Relaxed structures: YSc2AlO6

In YSc2AlO6, one Al atom in 4 was replaced by Si, In or Sn. All runs used one cell of 40 atoms, in which the atoms and the lattice relaxed.

YSc2AlO6 (R3), relaxed in r2SCAN:
{"group": "R3", "cell": {"a": 5.304, "c": 14.154}, "sites": [["Al", "3a", 0, 0, 0.8476], ["O", "9b", 0.023, 0.2901, 0.7543], ["O", "9b", 0.0239, 0.6904, 0.9125], ["Sc", "3a", 0, 0, 0.1483], ["Sc", "3a", 0, 0, 0.6391], ["Y", "3a", 0, 0, 0.3645]]}

YSc2AlO6 (R3), relaxed in r2SCAN0:
{"group": "R3", "cell": {"a": 5.28, "c": 14.085}, "sites": [["Al", "3a", 0, 0, 0.1524], ["O", "9b", 0.0005, 0.6429, 0.421], ["O", "9b", 0.0664, 0.3769, 0.9124], ["Sc", "3a", 0, 0, 0.3603], ["Sc", "3a", 0, 0, 0.8514], ["Y", "3a", 0, 0, 0.6355]]}

Si substituting for Al in YSc2AlO6 (R3), 1 in 4, relaxed in r2SCAN:
{"group": "R3", "cell": {"a": 10.588, "c": 14.143}, "sites": [["Al", "9b", 0.0004, 0.4992, 0.8473], ["O", "9b", 0.0013, 0.1815, 0.5797], ["O", "9b", 0.0116, 0.1675, 0.2456], ["O", "9b", 0.0143, 0.6676, 0.2463], ["O", "9b", 0.0314, 0.3445, 0.0877], ["O", "9b", 0.0344, 0.8459, 0.0876], ["O", "9b", 0.1364, 0.1324, 0.7599], ["O", "9b", 0.1534, 0.011, 0.9089], ["O", "9b", 0.1557, 0.6889, 0.0879], ["Sc", "3a", 0, 0, 0.1493], ["Sc", "3a", 0, 0, 0.6375], ["Sc", "9b", 0.0002, 0.5011, 0.1478], ["Sc", "9b", 0.0006, 0.5003, 0.6392], ["Si", "3a", 0, 0, 0.8454], ["Y", "3a", 0, 0, 0.3632], ["Y", "9b", 0.1666, 0.8314, 0.697]]}

Si substituting for Al in YSc2AlO6 (R3), 1 in 4, relaxed in PBEsol:
{"group": "R3", "cell": {"a": 10.56, "c": 14.071}, "sites": [["Al", "9b", 0.0005, 0.4994, 0.8476], ["O", "9b", 0.0002, 0.6804, 0.58], ["O", "9b", 0.0021, 0.1817, 0.58], ["O", "9b", 0.0114, 0.1667, 0.2463], ["O", "9b", 0.0313, 0.3444, 0.0873], ["O", "9b", 0.0342, 0.846, 0.0874], ["O", "9b", 0.1368, 0.1325, 0.7595], ["O", "9b", 0.1546, 0.0112, 0.9094], ["O", "9b", 0.1553, 0.6887, 0.0874], ["Sc", "3a", 0, 0, 0.1492], ["Sc", "3a", 0, 0, 0.6372], ["Sc", "9b", 0.0002, 0.5009, 0.1474], ["Sc", "9b", 0.0005, 0.5002, 0.6391], ["Si", "3a", 0, 0, 0.8455], ["Y", "3a", 0, 0, 0.3634], ["Y", "9b", 0.1664, 0.8313, 0.6968]]}

Si substituting for Al in YSc2AlO6 (R3), 1 in 4, relaxed in HSE06:
{"group": "R3", "cell": {"a": 10.566, "c": 14.134}, "sites": [["Al", "9b", 0.0002, 0.4991, 0.8473], ["O", "9b", 0.0014, 0.1801, 0.58], ["O", "9b", 0.0112, 0.167, 0.2455], ["O", "9b", 0.0134, 0.6672, 0.2458], ["O", "9b", 0.0308, 0.3444, 0.0881], ["O", "9b", 0.0345, 0.846, 0.0872], ["O", "9b", 0.1367, 0.1329, 0.7595], ["O", "9b", 0.1538, 0.0111, 0.9087], ["O", "9b", 0.1567, 0.6892, 0.088], ["Sc", "3a", 0, 0, 0.1496], ["Sc", "3a", 0, 0, 0.638], ["Sc", "9b", 0.0008, 0.5002, 0.64], ["Sc", "9b", 0.1654, 0.8319, 0.4812], ["Si", "3a", 0, 0, 0.8453], ["Y", "3a", 0, 0, 0.363], ["Y", "9b", 0.1671, 0.8314, 0.6967]]}

In substituting for Al in YSc2AlO6 (R3), 1 in 4, relaxed in r2SCAN:
{"group": "R3", "cell": {"a": 10.694, "c": 14.261}, "sites": [["Al", "9b", 0.0011, 0.5014, 0.8483], ["In", "3a", 0, 0, 0.8553], ["O", "9b", 0.0018, 0.6774, 0.5774], ["O", "9b", 0.0146, 0.1662, 0.2466], ["O", "9b", 0.03, 0.8429, 0.0869], ["O", "9b", 0.0342, 0.3429, 0.0895], ["O", "9b", 0.158, 0.1331, 0.7462], ["O", "9b", 0.158, 0.6896, 0.0878], ["O", "9b", 0.1586, 0.4898, 0.2438], ["O", "9b", 0.1595, 0.4792, 0.5835], ["Sc", "3a", 0, 0, 0.1478], ["Sc", "3a", 0, 0, 0.6362], ["Sc", "9b", 0.0073, 0.5024, 0.1483], ["Sc", "9b", 0.1686, 0.8301, 0.9753], ["Y", "3a", 0, 0, 0.3634], ["Y", "9b", 0.0043, 0.5008, 0.3655]]}

In substituting for Al in YSc2AlO6 (R3), 1 in 4, relaxed in PBEsol:
{"group": "R3", "cell": {"a": 10.664, "c": 14.191}, "sites": [["Al", "9b", 0.0012, 0.5015, 0.8486], ["In", "3a", 0, 0, 0.8558], ["O", "9b", 0.0028, 0.678, 0.5779], ["O", "9b", 0.0139, 0.1652, 0.2469], ["O", "9b", 0.0297, 0.8429, 0.0866], ["O", "9b", 0.0341, 0.343, 0.0891], ["O", "9b", 0.1579, 0.4901, 0.2443], ["O", "9b", 0.158, 0.6895, 0.0876], ["O", "9b", 0.1582, 0.1327, 0.7456], ["O", "9b", 0.159, 0.4782, 0.5837], ["Sc", "3a", 0, 0, 0.1475], ["Sc", "3a", 0, 0, 0.636], ["Sc", "9b", 0.0073, 0.5024, 0.148], ["Sc", "9b", 0.1683, 0.8299, 0.9753], ["Y", "3a", 0, 0, 0.3633], ["Y", "9b", 0.0046, 0.5009, 0.3655]]}

In substituting for Al in YSc2AlO6 (R3), 1 in 4, relaxed in r2SCAN0:
{"group": "R3", "cell": {"a": 10.645, "c": 14.189}, "sites": [["Al", "9b", 0.0011, 0.5014, 0.8483], ["In", "3a", 0, 0, 0.8553], ["O", "9b", 0.0019, 0.6775, 0.5772], ["O", "9b", 0.0147, 0.1661, 0.2464], ["O", "9b", 0.0303, 0.843, 0.0867], ["O", "9b", 0.0342, 0.3429, 0.0893], ["O", "9b", 0.1574, 0.1331, 0.7464], ["O", "9b", 0.1581, 0.6898, 0.0877], ["O", "9b", 0.1584, 0.4899, 0.2437], ["O", "9b", 0.1601, 0.4796, 0.5832], ["Sc", "3a", 0, 0, 0.1482], ["Sc", "3a", 0, 0, 0.6369], ["Sc", "9b", 0.0072, 0.5024, 0.1485], ["Sc", "9b", 0.1687, 0.8304, 0.9758], ["Y", "3a", 0, 0, 0.3635], ["Y", "9b", 0.0042, 0.5009, 0.3654]]}

In substituting for Al in YSc2AlO6 (R3), 1 in 4, relaxed in HSE06:
{"group": "R3", "cell": {"a": 10.676, "c": 14.251}, "sites": [["Al", "9b", 0.0011, 0.5013, 0.8482], ["In", "3a", 0, 0, 0.8552], ["O", "9b", 0.0022, 0.6775, 0.5774], ["O", "9b", 0.0143, 0.1657, 0.2466], ["O", "9b", 0.03, 0.8428, 0.0868], ["O", "9b", 0.0336, 0.3426, 0.0893], ["O", "9b", 0.1576, 0.134, 0.7464], ["O", "9b", 0.1584, 0.4902, 0.2438], ["O", "9b", 0.1584, 0.6897, 0.0877], ["O", "9b", 0.1598, 0.4793, 0.5834], ["Sc", "3a", 0, 0, 0.1482], ["Sc", "3a", 0, 0, 0.6368], ["Sc", "9b", 0.0072, 0.5025, 0.1484], ["Sc", "9b", 0.1688, 0.8304, 0.9758], ["Y", "3a", 0, 0, 0.3632], ["Y", "9b", 0.0038, 0.5008, 0.3651]]}

Sn substituting for Al in YSc2AlO6 (R3), 1 in 4, spin-polarized, relaxed in r2SCAN:
{"group": "R3", "cell": {"a": 10.746, "c": 14.186}, "sites": [["Al", "9b", 0.0009, 0.5021, 0.8485], ["O", "9b", 0.0023, 0.6789, 0.5777], ["O", "9b", 0.0162, 0.1658, 0.246], ["O", "9b", 0.029, 0.8419, 0.0855], ["O", "9b", 0.0359, 0.3432, 0.089], ["O", "9b", 0.1474, 0.4675, 0.5812], ["O", "9b", 0.1554, 0.1317, 0.7499], ["O", "9b", 0.1585, 0.6896, 0.0874], ["O", "9b", 0.1621, 0.4912, 0.2439], ["Sc", "3a", 0, 0, 0.1462], ["Sc", "3a", 0, 0, 0.6364], ["Sc", "9b", 0.0097, 0.5024, 0.1479], ["Sc", "9b", 0.1693, 0.8285, 0.9751], ["Sn", "3a", 0, 0, 0.8595], ["Y", "3a", 0, 0, 0.3633], ["Y", "9b", 0.005, 0.5002, 0.3659]]}

Sn substituting for Al in YSc2AlO6 (R3), 1 in 4, spin-polarized, relaxed in PBEsol:
{"group": "R3", "cell": {"a": 10.714, "c": 14.135}, "sites": [["Al", "9b", 0.001, 0.502, 0.8488], ["O", "9b", 0.0033, 0.6789, 0.5779], ["O", "9b", 0.0154, 0.1649, 0.2465], ["O", "9b", 0.0288, 0.8422, 0.0853], ["O", "9b", 0.0353, 0.3429, 0.089], ["O", "9b", 0.1483, 0.4674, 0.5821], ["O", "9b", 0.1568, 0.1313, 0.7483], ["O", "9b", 0.1586, 0.6896, 0.0873], ["O", "9b", 0.1611, 0.4914, 0.2442], ["Sc", "3a", 0, 0, 0.146], ["Sc", "3a", 0, 0, 0.636], ["Sc", "9b", 0.0095, 0.5024, 0.1477], ["Sc", "9b", 0.1692, 0.8287, 0.9753], ["Sn", "3a", 0, 0, 0.8594], ["Y", "3a", 0, 0, 0.3631], ["Y", "9b", 0.0054, 0.5007, 0.3661]]}

Sn substituting for Al in YSc2AlO6 (R3), 1 in 4, spin-polarized, relaxed in r2SCAN0:
{"group": "R3", "cell": {"a": 10.7, "c": 14.103}, "sites": [["Al", "9b", 0.0007, 0.502, 0.8484], ["O", "9b", 0.0026, 0.6793, 0.5776], ["O", "9b", 0.0165, 0.1657, 0.2458], ["O", "9b", 0.0293, 0.8419, 0.0853], ["O", "9b", 0.0364, 0.3435, 0.0887], ["O", "9b", 0.1467, 0.4669, 0.5807], ["O", "9b", 0.1542, 0.1317, 0.7508], ["O", "9b", 0.1584, 0.6895, 0.0873], ["O", "9b", 0.1622, 0.4914, 0.2439], ["Sc", "3a", 0, 0, 0.1463], ["Sc", "3a", 0, 0, 0.6373], ["Sc", "9b", 0.0097, 0.5023, 0.148], ["Sc", "9b", 0.1694, 0.8288, 0.9754], ["Sn", "3a", 0, 0, 0.8594], ["Y", "3a", 0, 0, 0.3633], ["Y", "9b", 0.0046, 0.5, 0.3658]]}

Sn substituting for Al in YSc2AlO6 (R3), 1 in 4, spin-polarized, relaxed in HSE06:
{"group": "R3", "cell": {"a": 10.727, "c": 14.187}, "sites": [["Al", "9b", 0.0008, 0.5019, 0.8484], ["O", "9b", 0.0026, 0.6787, 0.5776], ["O", "9b", 0.0157, 0.1653, 0.2459], ["O", "9b", 0.029, 0.8419, 0.0854], ["O", "9b", 0.0355, 0.3431, 0.089], ["O", "9b", 0.1477, 0.4673, 0.5815], ["O", "9b", 0.1553, 0.1325, 0.7499], ["O", "9b", 0.1589, 0.6896, 0.0873], ["O", "9b", 0.1619, 0.4917, 0.244], ["Sc", "3a", 0, 0, 0.1465], ["Sc", "3a", 0, 0, 0.6368], ["Sc", "9b", 0.0097, 0.5025, 0.1482], ["Sc", "9b", 0.1695, 0.829, 0.9756], ["Sn", "3a", 0, 0, 0.8588], ["Y", "3a", 0, 0, 0.3628], ["Y", "9b", 0.0044, 0.5, 0.3657]]}
